Relaxed structures: TiNb2Ge

In TiNb2Ge, every Nb atom was replaced by Sc, Zr, Hf or Ta. Each began in the structure of TiNb2Ge, and the atoms and the lattice relaxed within its symmetry.

Sc2TiGe (Cmcm), spin-polarized, relaxed in PBEsol (doubtful: it relaxed to a cell whose proportions differ from the given one's by over 8%):
{"group": "Cmcm", "cell": {"a": 6.042, "b": 10.183, "c": 4.75}, "sites": [["Ge", "4c", 0, 0.3317, 0.25], ["Sc", "8g", 0.2455, 0.4091, 0.75], ["Ti", "4c", 0, 0.1704, 0.75]]}

Zr2TiGe (Cmcm), unstable to distortion according to a learned potential, relaxed in PBEsol:
{"group": "Cmcm", "cell": {"a": 6.076, "b": 10.094, "c": 4.798}, "sites": [["Ge", "4c", 0, 0.333, 0.25], ["Ti", "4c", 0, 0.1628, 0.75], ["Zr", "8g", 0.2455, 0.4044, 0.75]]}

Hf2TiGe (Cmcm), unstable to distortion according to a learned potential, relaxed in PBEsol:
{"group": "Cmcm", "cell": {"a": 6.062, "b": 10.003, "c": 4.754}, "sites": [["Ge", "4c", 0, 0.3335, 0.25], ["Hf", "8g", 0.2469, 0.4052, 0.75], ["Ti", "4c", 0, 0.1599, 0.75]]}

Ta2TiGe (Cmcm), relaxed in PBEsol:
{"group": "Cmcm", "cell": {"a": 5.987, "b": 9.375, "c": 4.638}, "sites": [["Ge", "4c", 0, 0.3384, 0.25], ["Ta", "8g", 0.2365, 0.3971, 0.75], ["Ti", "4c", 0, 0.135, 0.75]]}

Ta2TiGe (Cmcm), relaxed in HSE06:
{"group": "Cmcm", "cell": {"a": 6.045, "b": 9.449, "c": 4.632}, "sites": [["Ge", "4c", 0, 0.3371, 0.25], ["Ta", "8g", 0.2347, 0.3956, 0.75], ["Ti", "4c", 0, 0.1342, 0.75]]}

Sc2TiGe (Cmcm), held on the lattice of TiNb2Ge, spin-polarized, relaxed in r2SCAN:
{"group": "Cmcm", "cell": {"a": 6.031, "b": 9.426, "c": 4.694}, "sites": [["Ge", "4c", 0, 0.3377, 0.25], ["Sc", "8g", 0.2381, 0.3971, 0.75], ["Ti", "4c", 0, 0.1432, 0.75]]}

Sc2TiGe (Cmcm), held on the lattice of TiNb2Ge, spin-polarized, relaxed in PBEsol:
{"group": "Cmcm", "cell": {"a": 5.967, "b": 9.338, "c": 4.674}, "sites": [["Ge", "4c", 0, 0.3326, 0.25], ["Sc", "8g", 0.2401, 0.4067, 0.75], ["Ti", "4c", 0, 0.1608, 0.75]]}
